Hg2MgSeTe2 (I-4m2)

Hg2MgSeTe2 was derived from Hg2ZnSeTe2 (I-4m2; itself made from HgTe by substitution) by replacing Zn by Mg.

How was it computed?
Quantum ESPRESSO relaxed the cell in PBE, with GBRV 1.5 ultrasoft PBE pseudopotentials, cutoffs of 45 Ry for the orbitals and 360 Ry for the density, and Gaussian smearing of 0.02 eV. That geometry also served for the hybrid HSE06 (VASP). A copy was also relaxed with the machine-learned potential SevenNet-l3i5 and PBEsol (VASP).

Computing times, on virtual CPUs of a shared server
Method | k-points | One run
PBE (Quantum ESPRESSO) | 6×6×6 | 4.7 min on 2 CPUs
PBEsol (VASP) | 6×6×6 | not given
HSE06 (VASP) | 3×3×3 | not given
SevenNet-l3i5 | n/a | under 1 s on 1 CPU
One run is the wall time to compute the 6-atom cell from scratch, at fixed geometry with those k-points, plus any analysis of its bands, orbitals and charges, which differs between methods.

Spin-orbit coupling is left out of the properties listed below, though the crystal holds Hg and Te.

Where are the atoms?
The crystal is tetragonal, I-4m2 (No. 119), with a = 4.602 Å, c = 19.271 Å. Its sites are Mg 2b (0, 0, 1/2); Se 2d (1/2, 0, 1/4); Te 4f (0, 1/2, 0.0836); Hg 4e (0, 0, 0.1723). Mg has 4 Te at 2.81 Å; Hg has 2 Se at 2.75 and 2 Te at 2.87 Å.

What does the calculation predict?
Method | Band gap (eV) | Formation energy (eV/atom) | Volume per atom (Å³) | Bulk modulus (GPa)
PBE | 0.03 | −0.390 | 34.02 | n/a
HSE06 | 0.74 | n/a | n/a | n/a
SevenNet-l3i5 | n/a | −0.410 | 34.11 | 36
PBEsol | 0.08 | −0.369 | 32.28 | n/a

The PBE gap is so narrow that the bands may be crossed or inverted.

What is known of its stability?
At 0 K, SevenNet-l3i5 finds no imaginary vibration in a supercell of 24 atoms.